Relaxed structures: Al2CTe

One point defect at a time was put into Al2CTe: C vacancy; Al vacancy (4-fold site); Te interstitial. The perfect cell has 28 atoms. Its lattice was held, and the atoms relaxed.

A neutral Al vacancy (4-fold site) in Al2CTe (R3m), 28-atom cell, spin-polarized, relaxed in PBEsol (VASP):
{"group": "R3", "cell": {"a": 9.591, "c": 20.007}, "sites": [["Al", "3a", 0, 0, 0.5419], ["Al", "9b", 0.0462, 0.8112, 0.2117], ["Al", "9b", 0.0568, 0.8118, 0.7682], ["Al", "9b", 0.1422, 0.4264, 0.5458], ["Al", "9b", 0.1426, 0.4195, 0.1003], ["C", "3a", 0, 0, 0.2104], ["C", "9b", 0.0489, 0.8102, 0.8644], ["C", "9b", 0.1444, 0.4285, 0.1965], ["Te", "3a", 0, 0, 0.6906], ["Te", "9b", 0.0569, 0.8132, 0.3571], ["Te", "9b", 0.1617, 0.453, 0.6914]]}

A neutral Te interstitial in Al2CTe (R3m), 28-atom cell, relaxed in PBEsol (VASP):
29
Lattice="-1.8125 5.2322 -6.6689 5.4375 -1.0464 -6.6689 -3.625 -4.1858 -6.6689" pbc="T T T"
Te 0.276 -0.092 -17.914
Al -0.245 1.583 -15.854
C -1.825 0.369 -15.341
C 1.902 -0.957 -14.092
C 0.087 2.237 -14.023
Al 1.759 1.121 -13.755
Te -1.79 -1.09 -13.739
Al -1.833 1.67 -13.717
Al 0.572 -2.388 -13.645
Te 0.016 -2.288 -10.86
Te -1.79 1.029 -10.833
Te 1.827 0.967 -10.849
Te 3.425 -2.2 -10.7
Al 1.736 3.41 -10.184
Al -0.017 -0.135 -9.403
Al -3.628 -0.046 -9.362
Al 3.701 -0.033 -9.353
Al -1.872 3.11 -9.358
Al -1.572 -3.642 -9.217
C -0.036 -0.128 -7.478
C -1.941 -2.988 -7.402
C 3.732 -0.071 -7.434
C -1.881 3.111 -7.432
Al -1.832 -1.03 -7.152
Al 1.913 -1.001 -7.237
Al -0.482 1.762 -7.011
Te 1.437 -1.053 -4.625
Te 0.142 1.962 -4.076
Al 0.033 -0.052 -0.519
